Magnetic moments of Tm2NiIn8 (P4/mmm)

The starting structure is that of Tm2CoIn8 (P4/mmm), with Co replaced by Ni.

VASP relaxed the atoms and the lattice in PBE, with PBE PAW potentials (Ni_pv, In_d, Tm_3), a 520 eV cutoff, Gaussian smearing of 0.1 eV and 6×6×2 k-points along the computed cell's own vectors. The spins are collinear and spin–orbit coupling is left out, so no moment has an orbital part. An atom's moment is the part within a sphere round it, so the atoms' moments needn't add up to the cell's.

Computing times, on virtual CPUs of a shared Intel Xeon server
Method | k-points | Work | Runs | Total CPU time
PBE (VASP) | 6×6×2 | 1 cell of 11 atoms, relaxed | 7 | 12 h
A total includes any relaxation, mostly from another method's geometry, and further runs for band edges, spin states, other properties or references, whose cells and meshes can differ.

The 4f electrons of Tm are frozen in the core, as in Tm³⁺, so no computed moment includes theirs. By Hund's rules the free ion has 7 μB, from spin and orbit together, and a crystal's field can lower that. The PBE formation energy is against the pure elements, each relaxed by the same method, and has no fitted corrections. In a test on known compounds, such values lay typically 0.05 eV per atom from measured enthalpies, and over 0.18 in one case of ten. It doesn't show whether the crystal is stable against other compounds.

The crystal is tetragonal, P4/mmm (No. 123), with a = 4.612 Å, c = 12.053 Å. These and the sites are of the conventional cell, and the computed one has 11 atoms.

Element | Site | Position | Spin moment in PBE, without the 4f electrons of Tm (μB)
Ni | 1c | 1/2, 1/2, 0 | 0.00
In | 4i | 0, 1/2, 0.1223 | 0.00
In | 2g | 0, 0, 0.3070 | 0.00
In | 2e | 0, 1/2, 1/2 | 0.00
Tm | 2h | 1/2, 1/2, 0.3079 | 0.00

Net spin moment of the 11-atom cell, without the 4f electrons of Tm: PBE gives 0.00 μB
Formation energy: PBE gives −0.299 eV/atom
Volume: PBE gives 23.31 Å³ per atom

In PBE the state given has no atom with a moment of 0.1 μB or more, and no gap or one of under 0.1 eV. Its spins started with sizes of 1.5 μB on Ni. The crystal was first relaxed from a start with parallel spins, and two other patterns of signs were then tried at that geometry. Both ended with much the same moments as the first. An order that wasn't tried may lie lower. The relaxation kept the symmetry of the atoms and their starting spins. Any distortions of under 0.02 Å were then averaged out.